Cu2HgGeSe2Te2 (Amm2)

This crystal was derived from Cu2HgGeSe2Te2 (Fmm2) by rearranging the Se and Te atoms into a pattern of space group Amm2.

How was it computed?
Structure relaxed by r2SCAN in the program VASP. Relaxed separately: PBEsol (Quantum ESPRESSO) and the machine-learned potential PET-MAD-S 1.6.

Computing times, on virtual CPUs of a shared Intel Xeon server
Method | k-points | One run
r2SCAN (VASP) | 5×5×4 | not given
r2SCAN (GPAW) | 5×5×4 | 21 min on 8 CPUs
PBEsol (Quantum ESPRESSO) | 5×5×4 | not given
PET-MAD-S 1.6 | n/a | under 1 s on 1 CPU
One run is the wall time to compute the 16-atom cell from scratch, at fixed geometry with those k-points, plus any analysis of its bands, orbitals and charges, which differs between methods.

What does the calculation predict?
Property | Method and value
Formation energy (eV/atom) | r2SCAN gives −0.207, PBEsol gives −0.126, PET-MAD-S 1.6 gives −0.209
Volume per atom (Å³) | r2SCAN gives 25.93, PBEsol gives 25.39, PET-MAD-S 1.6 gives 25.96
Bulk modulus (GPa) | PET-MAD-S 1.6 gives 54

It has no band gap in r2SCAN.

What is known of its stability?
At 0 K, PET-MAD-S 1.6 finds no imaginary vibration at the zone centre. In r2SCAN another ordering, of space group P1, lies 4 meV/atom lower.

Where are the atoms?
data_Cu2HgGeSe2Te2
_symmetry_space_group_name_H-M 'Amm2'
_symmetry_Int_Tables_number 38
_cell_length_a 8.496
_cell_length_b 8.497
_cell_length_c 11.494
_cell_angle_alpha 90
_cell_angle_beta 90
_cell_angle_gamma 90
loop_
_atom_site_label
_atom_site_fract_x
_atom_site_fract_y
_atom_site_fract_z
Cu1 0.2641 0.2386 0.0085
Ge1 0.5 0 0.7585
Ge2 0 0 0.2617
Se1 0.2765 0 0.8939
Te1 0.2427 0 0.3981
Se2 0.5 0.2728 0.1244
Te2 0 0.2341 0.1175
Hg1 0.5 0 0.246
Hg2 0 0 0.7651

Cu has 2 Se at 2.42 and 2 Te at 2.56 to 2.57 Å; Hg has 2 Se at 2.71 to 2.78 and 2 Te at 2.80 to 2.83 Å.